Relaxed structures: In2TeSe

In In2TeSe, every In atom was replaced by Al or Ga. Each began in the structure of In2TeSe, and the atoms and the lattice relaxed within its symmetry.

In2TeSe (R3m), relaxed in rVV10 (our DFT code):
{"group": "R3m", "cell": {"a": 4.27, "c": 25.63}, "sites": [["In", "3a", 0, 0, 0.0526], ["In", "3a", 0, 0, 0.942], ["Se", "3a", 0, 0, 0.2283], ["Te", "3a", 0, 0, 0.4431]]}

In2TeSe (R3m), relaxed in optB86b-vdW (VASP):
{"group": "R3m", "cell": {"a": 4.201, "c": 25.648}, "sites": [["In", "3a", 0, 0, 0.0573], ["In", "3a", 0, 0, 0.9481], ["Se", "3a", 0, 0, 0.7712], ["Te", "3a", 0, 0, 0.5574]]}

In2TeSe (R3m), relaxed in LDA (SIESTA):
{"group": "R3m", "cell": {"a": 4.151, "c": 24.89}, "sites": [["In", "3a", 0, 0, 0.0525], ["In", "3a", 0, 0, 0.9422], ["Se", "3a", 0, 0, 0.227], ["Te", "3a", 0, 0, 0.4443]]}

Al2TeSe (R3m), relaxed in r2SCAN+D3(BJ) (our DFT code):
{"group": "R3m", "cell": {"a": 3.914, "c": 25.314}, "sites": [["Al", "3a", 0, 0, 0.0535], ["Al", "3a", 0, 0, 0.9523], ["Se", "3a", 0, 0, 0.7621], ["Te", "3a", 0, 0, 0.5661]]}

Al2TeSe (R3m), relaxed in rVV10 (our DFT code):
{"group": "R3m", "cell": {"a": 3.984, "c": 25.121}, "sites": [["Al", "3a", 0, 0, 0.0541], ["Al", "3a", 0, 0, 0.9516], ["Se", "3a", 0, 0, 0.764], ["Te", "3a", 0, 0, 0.5644]]}

Al2TeSe (R3m), relaxed in optB86b-vdW (VASP):
{"group": "R3m", "cell": {"a": 3.931, "c": 25.17}, "sites": [["Al", "3a", 0, 0, 0.0482], ["Al", "3a", 0, 0, 0.9461], ["Se", "3a", 0, 0, 0.2359], ["Te", "3a", 0, 0, 0.4358]]}

Al2TeSe (R3m), relaxed in LDA (SIESTA):
{"group": "R3m", "cell": {"a": 3.889, "c": 24.785}, "sites": [["Al", "3a", 0, 0, 0.0542], ["Al", "3a", 0, 0, 0.9514], ["Se", "3a", 0, 0, 0.7652], ["Te", "3a", 0, 0, 0.5632]]}

Ga2TeSe (R3m), relaxed in rVV10 (our DFT code):
{"group": "R3m", "cell": {"a": 4.021, "c": 24.443}, "sites": [["Ga", "3a", 0, 0, 0.0482], ["Ga", "3a", 0, 0, 0.9468], ["Se", "3a", 0, 0, 0.2349], ["Te", "3a", 0, 0, 0.4362]]}

Ga2TeSe (R3m), relaxed in optB86b-vdW (VASP):
{"group": "R3m", "cell": {"a": 3.952, "c": 24.436}, "sites": [["Ga", "3a", 0, 0, 0.0526], ["Ga", "3a", 0, 0, 0.9525], ["Se", "3a", 0, 0, 0.7647], ["Te", "3a", 0, 0, 0.5643]]}

Ga2TeSe (R3m), relaxed in LDA (SIESTA):
{"group": "R3m", "cell": {"a": 3.913, "c": 23.869}, "sites": [["Ga", "3a", 0, 0, 0.048], ["Ga", "3a", 0, 0, 0.947], ["Se", "3a", 0, 0, 0.2339], ["Te", "3a", 0, 0, 0.437]]}
